Relaxed structures: Li2TaNbO6

In Li2TaNbO6, a fraction x of the Li atoms was replaced by Na. Every composition used one cell of 10 atoms with 2 of these sites, and the atoms and the lattice relaxed.

NaLiTaNbO6 (R3), relaxed in r2SCAN (VASP):
{"group": "R3", "cell": {"a": 5.326, "c": 13.812}, "sites": [["Li", "3a", 0, 0, 0.7838], ["Na", "3a", 0, 0, 0.2637], ["Nb", "3a", 0, 0, 0.4971], ["O", "9b", 0.058, 0.3373, 0.0676], ["O", "9b", 0.0906, 0.7472, 0.5654], ["Ta", "3a", 0, 0, 0]]}

Na2TaNbO6 (R3), relaxed in r2SCAN (VASP):
{"group": "R3", "cell": {"a": 5.481, "c": 13.698}, "sites": [["Na", "3a", 0, 0, 0.2401], ["Na", "3a", 0, 0, 0.7398], ["Nb", "3a", 0, 0, 0.5004], ["O", "9b", 0.0036, 0.57, 0.7626], ["O", "9b", 0.0039, 0.4325, 0.2626], ["Ta", "3a", 0, 0, 0.0007]]}
